Relaxed structures: LaZrTaN3

One point defect at a time was put into LaZrTaN3: La-on-Zr antisite; La vacancy. The perfect cell has 24 atoms. Its lattice was held, and the atoms relaxed.

LaZrTaN3 (P21/m), relaxed in r2SCAN:
{"group": "P2_1/m", "cell": {"a": 5.803, "b": 3.317, "c": 8.569, "beta": 103.76}, "sites": [["La", "2e", 0.1453, 0.25, 0.1903], ["N", "2e", 0.0686, 0.25, 0.6567], ["N", "2e", 0.2677, 0.75, 0.9841], ["N", "2e", 0.4671, 0.75, 0.3477], ["Ta", "2e", 0.3778, 0.25, 0.86], ["Zr", "2e", 0.2678, 0.75, 0.5486]]}

LaZrTaN3 (P21/m), relaxed in PBEsol:
{"group": "P2_1/m", "cell": {"a": 5.754, "b": 3.293, "c": 8.499, "beta": 103.47}, "sites": [["La", "2e", 0.1444, 0.25, 0.1902], ["N", "2e", 0.0687, 0.25, 0.657], ["N", "2e", 0.2674, 0.75, 0.9837], ["N", "2e", 0.4658, 0.75, 0.3463], ["Ta", "2e", 0.3772, 0.25, 0.8599], ["Zr", "2e", 0.2672, 0.75, 0.5465]]}

A neutral La-on-Zr antisite in LaZrTaN3 (P21/m), 24-atom cell, relaxed in r2SCAN:
24
Lattice="0 6.6338 0 5.8033 -3.3169 -0.02 -3.7932 0 -8.3102" pbc="T T T"
N 0.45 -0.829 -8.213
N 0.366 2.488 -8.135
Ta -0.458 0.73 -7.164
Ta -0.458 4.245 -7.164
La 2.505 -0.829 -6.755
La 2.45 2.488 -6.776
N -1.831 0.72 -5.492
N 0.975 0.724 -5.535
N -1.831 4.256 -5.492
N 0.975 4.251 -5.535
Zr -0.45 -0.829 -4.593
La -0.438 2.488 -4.519
Zr 2.471 0.826 -3.766
Zr 2.471 4.149 -3.766
N 3.818 2.488 -2.886
N 1.058 -0.829 -2.85
N 3.7 -0.829 -2.814
N 1.184 2.488 -2.747
La -0.469 0.823 -1.573
La -0.469 4.153 -1.573
Ta 2.429 -0.829 -1.154
Ta 2.487 2.488 -1.152
N 1.592 0.861 -0.154
N 1.592 4.114 -0.154

A neutral La-on-Zr antisite in LaZrTaN3 (P21/m), 24-atom cell, relaxed in PBEsol:
24
Lattice="0 6.5856 0 5.7541 -3.2928 -0.005 -3.7823 0 -8.2616" pbc="T T T"
N 0.412 -0.823 -8.151
N 0.37 2.47 -8.092
Ta -0.466 0.755 -7.11
Ta -0.466 4.184 -7.11
La 2.46 -0.823 -6.71
La 2.411 2.47 -6.722
N -1.834 0.715 -5.464
N 0.953 0.718 -5.492
N -1.834 4.224 -5.464
N 0.953 4.221 -5.492
Zr -0.461 -0.823 -4.54
La -0.45 2.47 -4.479
Zr 2.437 0.823 -3.748
Zr 2.437 4.117 -3.748
N 1.042 -0.823 -2.82
N 3.66 -0.823 -2.777
N 3.78 2.47 -2.849
N 1.166 2.47 -2.733
La -0.464 0.821 -1.566
La -0.464 4.118 -1.566
Ta 2.398 -0.823 -1.137
Ta 2.465 2.47 -1.132
N 1.577 0.846 -0.149
N 1.577 4.093 -0.149

A neutral La vacancy in LaZrTaN3 (P21/m), 24-atom cell, relaxed in r2SCAN:
23
Lattice="0 6.6338 0 5.8033 -3.3169 -0.02 -3.7932 0 -8.3102" pbc="T T T"
N 0.386 -0.829 -8.247
N 0.273 2.488 -8.085
Ta -0.465 0.681 -7.049
Ta -0.465 4.294 -7.049
La 2.439 2.488 -6.745
N -1.773 0.809 -5.436
N 0.89 0.883 -5.436
N 0.89 4.092 -5.436
N -1.773 4.166 -5.436
Zr -0.417 -0.829 -4.536
Zr -0.503 2.488 -4.534
Zr 2.465 0.844 -3.876
Zr 2.465 4.131 -3.876
N 1.108 -0.829 -2.867
N 3.798 -0.829 -2.93
N 3.78 2.488 -2.859
N 1.079 2.488 -2.817
La -0.449 0.84 -1.547
La -0.449 4.135 -1.547
Ta 2.456 -0.829 -1.252
Ta 2.483 2.488 -1.161
N 1.719 0.797 -0.245
N 1.719 4.178 -0.245

A neutral La vacancy in LaZrTaN3 (P21/m), 24-atom cell, relaxed in PBEsol:
23
Lattice="0 6.5856 0 5.7541 -3.2928 -0.005 -3.7823 0 -8.2616" pbc="T T T"
N 0.346 -0.823 -8.135
N 0.315 2.47 -8.055
Ta -0.468 0.747 -7.037
Ta -0.468 4.192 -7.037
La 2.417 2.47 -6.688
N -1.772 0.791 -5.393
N 0.874 0.874 -5.408
N -1.772 4.148 -5.393
N 0.874 4.066 -5.408
Zr -0.432 -0.823 -4.504
Zr -0.514 2.47 -4.505
Zr 2.428 0.834 -3.847
Zr 2.428 4.105 -3.847
N 3.752 -0.823 -2.882
N 1.073 -0.823 -2.841
N 1.065 2.47 -2.81
N 3.746 2.47 -2.833
La -0.448 0.832 -1.535
La -0.448 4.107 -1.535
Ta 2.437 -0.823 -1.232
Ta 2.445 2.47 -1.149
N 1.678 0.794 -0.215
N 1.678 4.145 -0.215
